Relaxed structures from a DFT study of Ta on Si's site in Si3N4 (P31c)

They can include metastable forms and reference structures, such as a clean host or a free molecule. Learned potentials proposed many of the starting structures, and made any amorphous part.

A periodic cell (N96Si71Ta, charge -4, atomic moments summing to 0.6 μB), relaxed in r2SCAN:
168
Lattice="0 13.4278 0 11.6288 6.7139 0 -3.8763 6.7139 -11.2395" pbc="T T T"
Si 3.672 12.847 -11.238
Si 1.592 17.258 -11.237
Si 2.536 23.563 -11.217
Si 5.462 23.975 -11.238
N 5.133 18.044 -11.099
N -2.642 8.881 -11.009
N 1.266 11.31 -11.005
N 5.302 13.234 -11.004
N -2.424 13.524 -10.976
N 1.226 15.565 -11.016
N -2.612 17.969 -11.017
N 1.44 20.123 -11.024
N 5.092 22.275 -11.024
N 2.734 9.318 -9.688
N -1.613 11.138 -9.721
N 2.859 13.115 -9.7
N -1.134 16.041 -9.713
N 2.191 17.823 -9.692
Si 5.22 18.955 -9.679
N -1.005 19.808 -9.7
N 6.749 19.82 -9.711
N 6.083 24.506 -9.689
Si 1.335 12.308 -9.587
Si 6.133 12.824 -9.586
Si -1.607 12.872 -9.597
N 0.028 13.435 -9.584
N 7.768 13.408 -9.588
Si 0.341 15.134 -9.585
Si 8.042 15.132 -9.617
N 6.602 16.007 -9.611
Si -2.549 19.014 -9.633
Si 2.271 19.56 -9.613
N 3.902 20.124 -9.595
Si 4.211 21.816 -9.606
N 0.021 8.947 -8.748
N 3.88 15.661 -8.714
N 7.764 22.356 -8.748
Si -1.333 9.99 -8.453
Si -2.297 16.313 -8.456
Si -0.207 7.254 -8.444
Si 1.585 9.599 -8.424
Si 3.659 13.975 -8.416
Si 5.471 16.319 -8.435
Si 2.537 16.698 -8.413
Si 7.547 20.665 -8.435
Si 6.418 23.39 -8.429
N -2.598 8.828 -8.233
N 1.23 11.288 -8.206
N -2.435 13.437 -8.196
N 5.295 13.425 -8.196
N 1.255 15.544 -8.195
N -2.675 17.996 -8.249
N 5.078 18.009 -8.225
N 1.444 20.163 -8.217
N 5.135 22.239 -8.213
N -1.007 7.032 -6.906
N 2.19 9.022 -6.892
N -1.14 10.811 -6.913
N 6.604 10.802 -6.906
N 2.84 13.735 -6.885
N -1.684 15.754 -6.934
N 6.041 15.756 -6.855
N 2.72 17.527 -6.881
N 6.742 20.452 -6.893
Si 2.255 7.288 -6.786
Si 0.327 11.735 -6.787
Si 8.065 11.752 -6.837
N 0.009 13.43 -6.788
N 7.755 13.454 -6.82
Si -1.614 14.024 -6.773
Si 6.12 14.024 -6.79
Si 9.085 14.563 -6.817
Si 4.2 18.438 -6.797
N 3.885 20.143 -6.778
Si 5.207 21.258 -6.787
Si 1.308 14.577 -6.727
N 3.883 11.177 -5.985
N 7.78 17.925 -5.961
N 0.003 17.926 -5.948
Si -0.22 6.171 -5.62
Si 2.531 10.164 -5.627
Si 5.455 10.55 -5.625
Si 3.659 12.865 -5.621
Si -1.364 16.883 -5.642
Si 6.426 16.899 -5.626
Si 1.553 17.228 -5.607
Si 9.351 17.271 -5.628
Si 7.563 19.608 -5.612
N 9.014 11.383 -5.483
N 1.431 6.699 -5.395
N 5.097 8.852 -5.407
N 1.245 11.307 -5.403
N 5.298 13.401 -5.423
N 1.129 15.588 -5.376
N 9.005 15.577 -5.43
N 5.15 18.061 -5.406
N 9.201 20.119 -5.396
N -1.282 2.641 -4.175
N -1.038 6.427 -4.098
N 2.734 9.33 -4.106
N 6.027 11.139 -4.093
N 2.883 13.059 -4.106
N 6.714 16.153 -4.082
N 2.205 17.827 -4.086
N 9.96 17.83 -4.09
N 6.758 19.859 -4.086
Si 2.261 6.129 -3.973
N 3.894 6.717 -3.972
Si 4.207 8.421 -3.976
Si 1.317 12.335 -3.977
Si 9.019 12.354 -4.05
Si 6.075 12.889 -3.958
N 0.009 13.448 -3.961
N 7.714 13.491 -4.049
Si 8.107 15.155 -4.007
Si 5.237 19.048 -3.977
Si 10.025 19.588 -3.937
Si 0.227 15.222 -3.714
N 7.712 8.964 -3.175
N 4.103 15.742 -3.245
N 0.026 8.939 -3.146
N 1.853 15.172 -2.861
Si 2.707 16.667 -2.881
Si -0.217 7.258 -2.808
Si 7.586 7.296 -2.792
Si 1.593 9.602 -2.827
Si 9.3 9.666 -2.753
Si 6.409 10.009 -2.82
Si 3.479 14.139 -2.831
Si 5.589 16.377 -2.804
Si 10.306 16.694 -2.816
N 8.775 11.375 -2.725
N 1.441 6.74 -2.59
N 5.112 8.841 -2.584
N 1.221 11.268 -2.612
N 5.239 13.49 -2.603
N 9.03 15.531 -2.611
N 5.185 18.061 -2.574
N 9.193 20.156 -2.56
N -0.174 2.212 -2.042
N 2.822 4.036 -1.312
N 6.742 7.017 -1.269
N 2.226 9.03 -1.3
N 6.575 10.823 -1.284
N 10.617 13.76 -1.273
Si 1.183 14.619 -1.275
N 6.096 15.753 -1.264
N 10.499 17.458 -1.27
Si 4.239 5.012 -1.172
N 3.899 6.712 -1.16
Si 2.267 7.301 -1.158
Si 5.22 7.841 -1.167
Si 0.338 11.686 -1.167
Si 8.075 11.736 -1.195
N 7.734 13.456 -1.198
N 2.845 13.753 -1.226
Si 6.097 14.004 -1.208
Si 9.067 14.546 -1.176
Si 10.048 7.376 -1.068
N 0.024 13.313 -1.127
Ta 10.454 9.739 -0.519
N 0.207 4.608 -0.411
N 3.897 11.188 -0.296
N 7.745 17.868 -0.315
Si 1.645 3.838 -0.024
Si 2.56 10.146 -0.008
Si 3.662 12.894 -0.021
Si 11.453 12.887 -0.007

A periodic cell (N48Si35Ta, charge -3), relaxed in r2SCAN:
84
Lattice="3.8763 -6.7139 5.6197 -7.7525 0 5.6197 -3.8763 -6.7139 -5.6197" pbc="T T T"
N -3.934 -6.725 -3.995
N -2.768 -8.83 -2.657
N -6.433 -6.702 -2.587
N -2.628 -4.637 -2.598
N -5.099 -9.357 -1.279
N -1.042 -6.398 -1.264
N -5.597 -4.418 -1.266
N -1.181 -2.681 -1.275
Si -3.612 -8.438 -1.195
N -3.932 -6.72 -1.19
N -8.828 -6.387 -1.222
Si -5.579 -6.158 -1.2
Si -2.598 -5.616 -1.171
Ta -1.25 -10.319 -0.501
Si -6.247 -9.642 0.004
Si -8.02 -7.256 -0.013
Si -0.197 -7.25 0.005
Si -5.269 -3.303 -0.005
Si -2.341 -2.899 -0.001
N -2.661 -8.834 0.146
N -6.358 -6.749 0.228
N -2.7 -4.604 0.221
N -5.593 -9.056 1.531
N -8.815 -7.046 1.544
N -1.031 -7.043 1.528
N -5.064 -4.123 1.518
N -1.756 -2.345 1.55
Si 0.308 -11.749 1.628
N -1.082 -10.805 1.566
Si -2.551 -7.887 1.572
Si -10.371 -7.841 1.59
Si -5.526 -7.319 1.636
N -3.891 -6.752 1.636
Si -3.591 -5.05 1.642
Si -1.715 -0.592 1.672
N -3.704 -11.151 2.382
N -7.777 -4.506 2.466
N -0.111 -4.503 2.452
Si -5.084 -10.207 2.734
Si -4.304 -12.753 2.789
N -5.961 -11.694 2.761
Si -2.194 -10.521 2.782
Si -8.005 -6.192 2.81
Si -0.249 -6.176 2.829
Si 1.479 -3.862 2.831
Si -6.213 -3.84 2.78
Si -9.122 -3.461 2.8
Si -1.424 -3.471 2.815
N -2.623 -8.835 3.011
N -6.348 -6.71 3.028
N -2.702 -4.629 3.048
N -6.59 -2.168 2.995
N 1.4 -6.665 3.061
N -7.984 -11.123 3.578
Si -6.595 -12.228 4.34
N -4.978 -9.41 4.304
N -5.59 -4.406 4.291
Si -3.551 -8.432 4.417
N -1.07 -6.417 4.363
Si -7.47 -1.727 4.433
N -3.906 -6.742 4.452
Si -5.524 -6.133 4.461
Si 2.256 -6.059 4.55
Si -2.612 -5.589 4.512
N -7.591 -8.837 5.212
N -0.048 -9.01 5.258
N -3.921 -2.236 5.317
Si -6.133 -9.593 5.606
Si -0.255 -7.323 5.619
Si -5.272 -3.293 5.595
N -6.544 -11.274 5.839
N -2.663 -8.845 5.829
N 1.377 -6.894 5.832
N -6.54 -2.129 5.801
N -6.331 -6.658 5.872
N -2.796 -4.573 5.865
N -1.042 -7.107 7.135
N -5.212 -4.13 7.055
N -5.553 -9.015 7.157
Si -2.606 -7.822 7.251
Si -5.517 -7.253 7.296
N -3.902 -6.694 7.291
Si -3.69 -4.923 7.525
N -3.899 -6.799 10.088

A periodic cell (N48Si35Ta, charge -2, atomic moments summing to 0.7 μB), relaxed in r2SCAN:
84
Lattice="3.8763 -6.7139 5.6197 -7.7525 0 5.6197 -3.8763 -6.7139 -5.6197" pbc="T T T"
N -3.893 -6.775 -3.978
N -2.742 -8.881 -2.661
N -2.571 -4.693 -2.621
N -6.344 -6.737 -2.546
N -5.039 -9.39 -1.295
N -1.01 -6.411 -1.252
N -1.153 -2.687 -1.267
Si -3.544 -8.473 -1.164
N -3.886 -6.741 -1.177
N -8.784 -6.395 -1.249
Si -2.56 -5.629 -1.173
Si -5.511 -6.16 -1.135
N -5.683 -4.434 -1.139
Ta -1.051 -10.318 -0.065
Si -6.17 -9.623 -0.003
Si -7.974 -7.274 0.009
Si -0.182 -7.252 0.024
Si -5.248 -3.287 0.048
Si -2.324 -2.916 -0.004
N -2.657 -8.844 0.208
N -2.698 -4.607 0.212
N -6.327 -6.777 0.25
N -5.58 -9.056 1.547
N -8.78 -7.051 1.544
N -1.018 -7.081 1.545
N -1.739 -2.343 1.539
Si 0.239 -11.787 1.642
Si -10.329 -7.855 1.621
Si -2.55 -7.901 1.603
Si -3.569 -5.052 1.648
N -5.022 -4.104 1.563
Si -5.498 -7.323 1.67
N -3.876 -6.744 1.664
Si -1.656 -0.612 1.666
N -1.087 -10.801 1.91
N -0.121 -4.541 2.293
N -3.876 -11.21 2.521
N -7.73 -4.509 2.486
Si 1.418 -3.853 2.65
Si -4.096 -12.893 2.833
Si -5.221 -10.178 2.821
Si -7.977 -6.189 2.829
Si -0.184 -6.222 2.816
Si -6.174 -3.847 2.812
Si -9.098 -3.492 2.807
Si -1.388 -3.488 2.785
Si -2.331 -10.53 2.936
N -6.523 -11.314 3.035
N -2.678 -4.617 3.047
N -6.536 -2.169 3.023
N -2.675 -8.838 3.054
N 1.408 -6.808 3.098
N -6.324 -6.715 3.056
N 1.781 -4.486 4.11
N -4.954 -9.376 4.347
N -5.56 -4.41 4.334
N -1.029 -6.405 4.354
Si -7.447 -1.737 4.436
Si -6.48 -12.31 4.471
Si -3.539 -8.404 4.462
N -3.879 -6.716 4.481
Si -5.506 -6.14 4.488
Si -2.56 -5.602 4.463
Si 2.333 -5.999 4.626
N -7.522 -8.828 5.195
N -0.025 -8.982 5.307
N -3.865 -2.244 5.291
Si -6.076 -9.579 5.633
Si -0.22 -7.282 5.623
Si -5.214 -3.277 5.59
N -6.549 -11.247 5.847
N -6.497 -2.134 5.814
N -2.627 -8.813 5.862
N 1.396 -6.785 5.883
N -6.307 -6.653 5.908
N -2.676 -4.589 5.851
N -5.056 -4.093 7.107
N -5.488 -9.041 7.169
N -1.03 -7.033 7.173
Si -2.567 -7.831 7.285
Si -5.516 -7.294 7.333
N -3.877 -6.712 7.283
Si -3.591 -5.013 7.273
N -3.845 -6.777 10.031

A periodic cell (N48Si35Ta, charge +1), relaxed in HSE06:
84
Lattice="3.8763 -6.7139 5.6197 -7.7525 0 5.6197 -3.8763 -6.7139 -5.6197" pbc="T T T"
N -3.867 -6.745 -3.963
N -2.647 -8.885 -2.579
N -6.333 -6.679 -2.582
N -2.591 -4.603 -2.591
N -1.691 -11.271 -1.459
N -5.038 -9.339 -1.289
N -8.796 -6.373 -1.252
N -1.027 -6.378 -1.274
N -1.158 -2.62 -1.271
Si -3.599 -8.398 -1.201
N -3.878 -6.697 -1.175
Si -2.557 -5.577 -1.153
N -5.599 -4.399 -1.211
Si -5.517 -6.13 -1.147
Ta -1.281 -10.06 -0.042
Si -6.181 -9.59 -0.001
Si -7.981 -7.254 0.009
Si -0.186 -7.156 0.005
Si -5.224 -3.261 0.031
Si -2.308 -2.884 0.006
N -2.695 -8.787 0.229
N -6.335 -6.74 0.23
N -2.678 -4.569 0.225
N -5.557 -9.022 1.533
N -8.788 -7.006 1.541
N -1.044 -7.027 1.517
N -5.029 -4.081 1.546
N -1.686 -2.317 1.537
Si -10.296 -7.857 1.647
Si 0.335 -11.774 1.699
N -1.151 -10.89 1.693
Si -2.584 -7.806 1.672
Si -5.517 -7.288 1.656
N -3.893 -6.695 1.664
Si -3.569 -5 1.653
Si -1.637 -0.586 1.653
N -3.881 -11.188 2.504
N -7.741 -4.471 2.491
N -0.026 -4.509 2.461
Si 1.537 -3.863 2.706
Si -4.105 -12.871 2.826
Si -5.228 -10.153 2.803
Si -0.241 -6.195 2.814
Si -7.971 -6.149 2.813
Si -6.174 -3.819 2.806
Si -1.358 -3.454 2.801
Si -9.076 -3.431 2.814
Si -2.339 -10.546 2.902
N -6.517 -11.303 3.022
N -2.662 -8.845 3.038
N 1.367 -6.812 3.012
N -6.334 -6.689 3.044
N -2.63 -4.605 3.033
N -6.546 -2.138 3.032
N -4.996 -9.354 4.341
N -1.032 -6.411 4.35
N -5.546 -4.388 4.323
Si -6.472 -12.307 4.433
Si 2.225 -6.274 4.396
Si -3.545 -8.402 4.466
N -3.872 -6.709 4.465
Si -5.492 -6.112 4.45
Si -2.557 -5.585 4.459
Si -7.426 -1.726 4.462
N -7.622 -8.808 5.231
N -0.001 -8.949 5.319
N -3.869 -2.218 5.3
Si -6.124 -9.576 5.611
Si -0.234 -7.268 5.634
Si -5.204 -3.266 5.59
N -6.728 -11.229 5.794
N 1.421 -6.747 5.837
N -2.664 -4.564 5.835
N -6.492 -2.126 5.844
N -2.618 -8.806 5.851
N -6.308 -6.647 5.867
N -5.531 -9.035 7.135
N -5.033 -4.096 7.105
Si -5.499 -7.295 7.249
N -1.03 -7.009 7.168
Si -3.564 -5.007 7.25
Si -2.559 -7.825 7.278
N -3.877 -6.705 7.281
N -3.877 -6.748 10.073

A periodic cell (N48Si35Ta, net moment 1 μB), relaxed in HSE06:
84
Lattice="3.8763 -6.7139 5.6197 -7.7525 0 5.6197 -3.8763 -6.7139 -5.6197" pbc="T T T"
N -3.867 -6.745 -3.967
N -2.67 -8.885 -2.591
N -6.345 -6.691 -2.576
N -2.591 -4.6 -2.59
N -5.04 -9.338 -1.284
N -1.028 -6.358 -1.268
N -1.158 -2.627 -1.269
Si -3.58 -8.405 -1.178
N -3.888 -6.689 -1.186
N -8.801 -6.377 -1.25
Si -2.567 -5.574 -1.153
N -5.626 -4.396 -1.199
Si -5.521 -6.127 -1.149
Ta -1.22 -10.055 -0.039
Si -6.18 -9.589 0.002
Si -7.983 -7.254 0.012
Si -0.188 -7.154 0.006
Si -5.234 -3.26 0.031
Si -2.313 -2.88 0.009
N -2.696 -8.743 0.232
N -6.338 -6.74 0.233
N -2.688 -4.564 0.228
N -5.57 -9.019 1.542
N -8.789 -7.011 1.545
N -1.044 -7.015 1.523
N -1.692 -2.313 1.539
Si -10.305 -7.859 1.649
N -5.031 -4.072 1.55
Si 0.314 -11.765 1.705
N -1.178 -10.942 1.724
Si -2.584 -7.809 1.657
Si -5.516 -7.283 1.66
N -3.898 -6.685 1.68
Si -3.573 -4.997 1.659
Si -1.637 -0.578 1.652
N -0.039 -4.508 2.448
N -3.894 -11.189 2.509
N -7.742 -4.469 2.487
Si 1.528 -3.869 2.733
Si -4.11 -12.869 2.83
Si -5.233 -10.153 2.811
Si -0.24 -6.191 2.814
Si -7.977 -6.148 2.818
Si -6.177 -3.817 2.807
Si -9.081 -3.431 2.812
Si -1.357 -3.449 2.807
Si -2.342 -10.548 2.89
N -6.521 -11.304 3.029
N -2.662 -8.842 3.039
N 1.353 -6.84 3.017
N -6.336 -6.679 3.047
N -2.638 -4.594 3.041
N -6.55 -2.137 3.03
N 2.18 -4.59 4.128
N -4.987 -9.36 4.346
N -5.548 -4.381 4.323
Si -6.481 -12.307 4.443
N -1.036 -6.405 4.354
Si 2.225 -6.259 4.385
Si -3.544 -8.402 4.461
N -3.875 -6.706 4.473
Si -5.496 -6.107 4.457
Si -2.561 -5.58 4.464
Si -7.429 -1.726 4.463
N -7.582 -8.762 5.184
N -0.009 -8.949 5.319
N -3.87 -2.217 5.301
Si -6.134 -9.569 5.609
Si -0.233 -7.265 5.633
Si -5.207 -3.264 5.596
N -6.718 -11.231 5.8
N 1.422 -6.757 5.831
N -2.673 -4.562 5.843
N -6.491 -2.124 5.839
N -2.622 -8.8 5.854
N -6.31 -6.618 5.88
N -5.528 -9.033 7.134
N -5.043 -4.087 7.108
N -1.033 -7.008 7.169
Si -2.565 -7.819 7.279
Si -5.509 -7.293 7.252
N -3.885 -6.701 7.288
Si -3.58 -4.998 7.262
N -3.877 -6.757 10.078

A periodic cell (N48Si35Ta, charge -1, net moment 2 μB), relaxed in HSE06:
84
Lattice="3.8763 -6.7139 5.6197 -7.7525 0 5.6197 -3.8763 -6.7139 -5.6197" pbc="T T T"
N -3.86 -6.742 -3.986
N -2.69 -8.88 -2.625
N -6.338 -6.694 -2.573
N -2.549 -4.623 -2.6
N -5.029 -9.339 -1.295
N -8.793 -6.375 -1.255
N -1.011 -6.363 -1.268
N -1.147 -2.629 -1.273
Si -3.547 -8.417 -1.168
N -3.878 -6.689 -1.196
Si -5.508 -6.123 -1.15
Si -2.55 -5.583 -1.16
N -5.66 -4.397 -1.154
Ta -1.12 -10.189 -0.032
Si -6.163 -9.585 -0.006
Si -7.971 -7.25 0.006
Si -0.187 -7.182 0.011
Si -5.231 -3.253 0.041
Si -2.307 -2.878 0.001
N -2.681 -8.778 0.215
N -6.325 -6.745 0.232
N -2.681 -4.563 0.219
N -5.573 -9.019 1.543
N -8.774 -7.013 1.54
N -1.046 -7.013 1.519
N -1.694 -2.304 1.531
Si -10.302 -7.849 1.635
Si -2.572 -7.847 1.611
N -5.011 -4.064 1.557
Si -1.63 -0.566 1.647
Si 0.304 -11.757 1.705
Si -5.502 -7.285 1.658
N -3.884 -6.694 1.668
Si -3.559 -5.007 1.652
N -1.123 -10.902 1.851
N -0.05 -4.508 2.401
N -3.877 -11.18 2.517
N -7.721 -4.469 2.482
Si 1.514 -3.854 2.69
Si -4.096 -12.858 2.829
Si -5.218 -10.149 2.811
Si -0.234 -6.193 2.802
Si -7.968 -6.148 2.818
Si -6.164 -3.811 2.804
Si -9.066 -3.437 2.805
Si -1.351 -3.443 2.795
Si -2.326 -10.521 2.918
N -6.509 -11.299 3.025
N -2.66 -8.822 3.041
N 1.347 -6.864 3.025
N -6.323 -6.676 3.045
N -2.636 -4.588 3.036
N -6.541 -2.13 3.023
N 2.138 -4.591 4.051
N -4.966 -9.354 4.344
N -5.541 -4.376 4.318
Si -6.474 -12.297 4.447
N -1.028 -6.392 4.351
Si 2.228 -6.22 4.386
Si -3.535 -8.387 4.456
N -3.871 -6.693 4.474
Si -5.495 -6.104 4.464
Si -2.554 -5.572 4.458
Si -7.426 -1.711 4.452
N -7.551 -8.763 5.207
N -0.004 -8.944 5.317
N -3.855 -2.211 5.282
Si -6.117 -9.56 5.607
Si -0.225 -7.256 5.628
Si -5.194 -3.25 5.577
N -6.674 -11.229 5.809
N 1.423 -6.743 5.832
N -2.665 -4.556 5.841
N -6.477 -2.109 5.819
N -2.612 -8.781 5.854
N -6.306 -6.605 5.888
N -5.492 -9.031 7.134
N -5.035 -4.068 7.082
N -1.025 -6.997 7.167
Si -2.561 -7.803 7.277
Si -5.508 -7.291 7.259
N -3.881 -6.688 7.287
Si -3.579 -4.984 7.262
N -3.873 -6.745 10.064

A periodic cell (N48Si35Ta, charge -2, net moment 1 μB), relaxed in HSE06:
84
Lattice="3.8763 -6.7139 5.6197 -7.7525 0 5.6197 -3.8763 -6.7139 -5.6197" pbc="T T T"
Si -5.455 -7.011 -3.975
N -3.706 -6.872 -3.981
Si -3.524 -5.174 -3.928
N -2.603 -8.902 -2.557
N -2.608 -4.576 -2.603
N -6.409 -6.808 -2.503
N -1.737 -11.271 -1.347
N -5.005 -9.319 -1.277
N -1.034 -6.356 -1.267
N -5.582 -4.338 -1.324
N -1.155 -2.608 -1.265
Si -3.551 -8.36 -1.193
N -3.892 -6.648 -1.212
N -8.804 -6.372 -1.246
Si -5.532 -6.069 -1.203
Si -2.571 -5.536 -1.152
Si -6.139 -9.571 0.004
Si -7.942 -7.245 -0.01
Si -0.231 -7.18 0.032
Si -5.261 -3.26 -0.034
Si -2.308 -2.795 0.047
N -2.692 -8.677 0.214
N -6.317 -6.683 0.224
N -2.668 -4.515 0.227
Ta -1.271 -10.103 0.297
N -5.56 -8.991 1.549
N -8.711 -7.058 1.548
N -1.07 -6.963 1.544
N -5.05 -4.064 1.514
N -1.675 -2.221 1.548
Si -5.499 -7.249 1.647
Si -3.566 -4.963 1.642
N -1.341 -11.787 1.665
Si -10.204 -7.95 1.656
Si -2.593 -7.822 1.682
N -3.891 -6.645 1.675
N -3.855 -11.167 2.489
N -7.748 -4.464 2.501
N -0.02 -4.466 2.474
Si -2.194 -10.469 2.619
Si -4.089 -12.844 2.834
Si -5.175 -10.134 2.822
Si -7.967 -6.152 2.824
Si -0.246 -6.145 2.816
Si 1.568 -3.878 2.825
Si -6.176 -3.806 2.793
Si -9.091 -3.416 2.821
Si -1.349 -3.376 2.781
N -6.49 -11.291 3.032
N 1.362 -6.78 2.995
N -6.328 -6.67 3.048
N -2.634 -4.55 3.033
N -6.547 -2.129 3.033
N -2.779 -8.774 3.08
N -5.535 -4.375 4.312
Si -6.475 -12.294 4.448
N -5.043 -9.338 4.377
N -1.045 -6.383 4.354
Si 2.212 -6.23 4.399
Si -2.567 -5.554 4.45
Si -3.597 -8.381 4.488
N -3.892 -6.667 4.511
Si -5.507 -6.097 4.463
Si -7.421 -1.716 4.477
N -0.036 -8.948 5.307
N -7.66 -8.814 5.324
N -3.838 -2.219 5.302
Si -6.177 -9.576 5.648
Si -0.249 -7.273 5.626
Si -5.166 -3.283 5.601
N -6.678 -11.251 5.825
N 1.405 -6.856 5.759
N -2.663 -4.542 5.842
N -6.448 -2.161 5.82
N -2.645 -8.796 5.861
N -6.334 -6.63 5.867
N -5.508 -9.013 7.147
N -5.023 -4.09 7.142
Si -5.511 -7.274 7.247
N -1.041 -6.987 7.166
Si -2.56 -7.813 7.278
N -3.879 -6.689 7.291
Si -3.549 -4.989 7.272
N -3.879 -6.742 10.073

A periodic cell (N48Si35Ta, charge -3), relaxed in HSE06:
84
Lattice="3.8763 -6.7139 5.6197 -7.7525 0 5.6197 -3.8763 -6.7139 -5.6197" pbc="T T T"
Si -5.447 -6.972 -3.979
N -3.704 -6.772 -3.98
N -2.62 -8.883 -2.577
N -2.604 -4.575 -2.575
N -6.418 -6.849 -2.483
N -1.73 -11.277 -1.368
N -4.996 -9.326 -1.267
N -8.803 -6.4 -1.256
N -1.029 -6.357 -1.263
N -5.586 -4.359 -1.313
N -1.146 -2.612 -1.259
Si -3.533 -8.369 -1.181
N -3.89 -6.66 -1.193
Si -5.531 -6.089 -1.205
Si -2.572 -5.541 -1.152
Si -6.135 -9.574 0.009
Si -7.941 -7.249 -0.007
Si -0.226 -7.19 0.028
Si -5.264 -3.274 -0.035
Si -2.302 -2.788 0.053
N -2.669 -8.683 0.221
N -6.316 -6.689 0.232
N -2.662 -4.518 0.232
Ta -1.217 -10.143 0.305
N -1.066 -6.967 1.542
N -5.05 -4.07 1.521
N -5.562 -8.994 1.557
N -8.703 -7.058 1.551
Si -3.559 -4.965 1.642
N -1.662 -2.221 1.551
N -1.467 -11.861 1.665
Si 0.248 -11.686 1.698
Si -10.237 -7.886 1.654
Si -2.589 -7.833 1.681
Si -5.496 -7.25 1.653
N -3.889 -6.646 1.682
N -3.868 -11.171 2.519
N -7.75 -4.46 2.507
N -0.017 -4.466 2.473
Si -2.189 -10.481 2.617
Si -4.082 -12.856 2.838
Si -5.181 -10.136 2.838
Si -7.973 -6.148 2.825
Si -0.239 -6.147 2.809
Si 1.569 -3.862 2.827
Si -6.179 -3.807 2.797
Si -9.103 -3.418 2.829
Si -1.341 -3.371 2.783
N -6.491 -11.301 3.02
N 1.365 -6.782 2.983
N -6.325 -6.656 3.048
N -2.629 -4.549 3.035
N -6.54 -2.127 3.031
N -2.788 -8.774 3.082
N -1.041 -6.388 4.348
N -5.539 -4.366 4.321
Si -6.468 -12.308 4.437
N -5.05 -9.332 4.387
Si 2.219 -6.23 4.387
Si -2.561 -5.557 4.448
Si -3.604 -8.384 4.488
N -3.891 -6.663 4.511
Si -5.506 -6.091 4.466
Si -7.42 -1.712 4.474
N -0.04 -8.964 5.31
N -7.646 -8.801 5.284
N -3.834 -2.224 5.307
Si -0.242 -7.287 5.616
Si -5.175 -3.267 5.611
Si -6.196 -9.594 5.663
N 1.418 -6.909 5.725
N -6.643 -11.274 5.788
N -2.659 -4.545 5.839
N -6.449 -2.134 5.824
N -2.643 -8.8 5.858
N -6.331 -6.623 5.868
N -5.49 -9.016 7.146
N -5.025 -4.087 7.139
Si -5.507 -7.282 7.239
N -1.033 -6.992 7.156
Si -2.555 -7.814 7.273
N -3.876 -6.691 7.279
Si -3.551 -4.99 7.267
N -3.877 -6.748 10.05

A periodic cell (N48Si35Ta, charge -4, net moment 1 μB), relaxed in HSE06:
84
Lattice="3.8763 -6.7139 5.6197 -7.7525 0 5.6197 -3.8763 -6.7139 -5.6197" pbc="T T T"
N -3.957 -6.697 -4.024
N -2.908 -8.8 -2.721
N -6.442 -6.701 -2.587
N -2.618 -4.648 -2.615
N -5.099 -9.354 -1.262
N -1.051 -6.4 -1.267
N -1.184 -2.697 -1.279
Si -3.602 -8.429 -1.189
N -3.943 -6.706 -1.188
N -8.835 -6.402 -1.228
Si -5.588 -6.159 -1.2
Si -2.603 -5.611 -1.179
N -5.615 -4.421 -1.248
Ta -1.174 -10.397 -0.526
Si -6.245 -9.639 0.011
Si -8.031 -7.265 -0.012
Si -0.203 -7.252 0.007
Si -5.272 -3.311 0.005
Si -2.344 -2.889 0.003
N -2.634 -8.811 0.13
N -6.368 -6.76 0.229
N -2.703 -4.596 0.216
N -5.594 -9.055 1.539
N -8.832 -7.048 1.541
N -1.034 -7.025 1.529
N -5.06 -4.133 1.526
Si 0.284 -11.724 1.607
N -1.064 -10.742 1.606
Si -2.548 -7.891 1.552
Si -10.409 -7.82 1.563
Si -5.528 -7.317 1.638
N -3.894 -6.749 1.637
Si -3.579 -5.052 1.645
N -1.759 -2.353 1.556
Si -1.72 -0.599 1.676
N -3.693 -11.152 2.393
N -7.775 -4.514 2.466
N -0.076 -4.499 2.481
Si -5.069 -10.206 2.738
Si -4.312 -12.747 2.789
N -5.934 -11.703 2.751
Si -2.188 -10.505 2.794
Si -8.019 -6.195 2.809
Si -0.237 -6.172 2.836
Si -6.212 -3.855 2.785
Si -9.119 -3.468 2.791
Si -1.387 -3.466 2.826
Si 1.504 -3.788 2.874
N -2.633 -8.824 3.009
N -6.354 -6.7 3.029
N -2.681 -4.626 3.046
N -6.597 -2.186 2.98
N 1.39 -6.706 3.07
N -7.949 -11.198 3.58
Si -6.607 -12.237 4.332
N -4.972 -9.401 4.3
N -5.588 -4.405 4.301
Si -3.549 -8.424 4.413
N -1.075 -6.426 4.365
Si -7.473 -1.744 4.419
N -3.909 -6.735 4.453
Si -5.529 -6.132 4.469
Si -2.607 -5.587 4.509
Si 2.244 -6.072 4.564
N -7.576 -8.818 5.212
N -0.057 -9.023 5.259
N -3.919 -2.239 5.32
Si -6.133 -9.581 5.602
Si -0.264 -7.337 5.618
Si -5.266 -3.291 5.611
N -6.534 -11.261 5.829
N -2.657 -8.841 5.825
N 1.372 -6.946 5.831
N -6.533 -2.126 5.782
N -6.334 -6.64 5.885
N -2.802 -4.569 5.862
N -1.045 -7.108 7.135
N -5.19 -4.099 7.084
N -5.536 -9.015 7.153
Si -2.608 -7.824 7.248
Si -5.522 -7.254 7.304
N -3.902 -6.696 7.286
Si -3.679 -4.931 7.528
N -3.9 -6.827 10.075
